Relaxed structures: Ti4AlN3

The amount of Mn in Ti4AlN3 was varied, by putting it in place of one Ti atom (3-fold site) in cells of 48 and 16 atoms. In each cell the atoms and the lattice relaxed.

Mn substituting for Ti (3-fold site) in Ti4AlN3 (P63/mmc), 4.17% Mn, spin-polarized, relaxed in PBEsol (VASP):
{"group": "P31m", "cell": {"a": 5.127, "c": 23.173}, "sites": [["Al", "3c", 0, 0.3178, 0.2519], ["Al", "3c", 0, 0.6659, 0.7498], ["Mn", "1a", 0, 0, 0.3474], ["N", "1a", 0, 0, 0.001], ["N", "1a", 0, 0, 0.4981], ["N", "2b", "1/3", "2/3", 0.0009], ["N", "2b", "1/3", "2/3", 0.4983], ["N", "3c", 0, 0.3332, 0.895], ["N", "3c", 0, 0.3335, 0.6046], ["N", "3c", 0, 0.6653, 0.1069], ["N", "3c", 0, 0.6657, 0.3922], ["Ti", "1a", 0, 0, 0.1547], ["Ti", "1a", 0, 0, 0.6534], ["Ti", "1a", 0, 0, 0.8461], ["Ti", "2b", "1/3", "2/3", 0.1562], ["Ti", "2b", "1/3", "2/3", 0.3456], ["Ti", "2b", "1/3", "2/3", 0.653], ["Ti", "2b", "1/3", "2/3", 0.8463], ["Ti", "3c", 0, 0.3297, 0.4449], ["Ti", "3c", 0, 0.334, 0.0549], ["Ti", "3c", 0, 0.6669, 0.9469], ["Ti", "3c", 0, 0.6673, 0.5525]]}

Mn substituting for Ti (3-fold site) in Ti4AlN3 (P63/mmc), 12.5% Mn, spin-polarized, relaxed in PBEsol (VASP):
16
Lattice="-1.4784 2.5607 0 -1.4784 -2.5607 0 0 0 22.8501" pbc="T T T"
Ti -1.478 -0.854 1.165
N -1.478 0.854 2.374
Ti 0 0 3.504
Al -1.478 -0.854 5.741
Ti 0 0 7.978
N -1.478 0.854 9.111
Ti -1.478 -0.854 10.309
N 0 0 11.581
Ti -1.478 0.854 12.831
N -1.478 -0.854 14.074
Mn 0 0 14.848
Al -1.478 0.854 16.943
Ti 0 0 19.18
N -1.478 -0.854 20.306
Ti -1.478 0.854 21.518
N 0 0 22.765
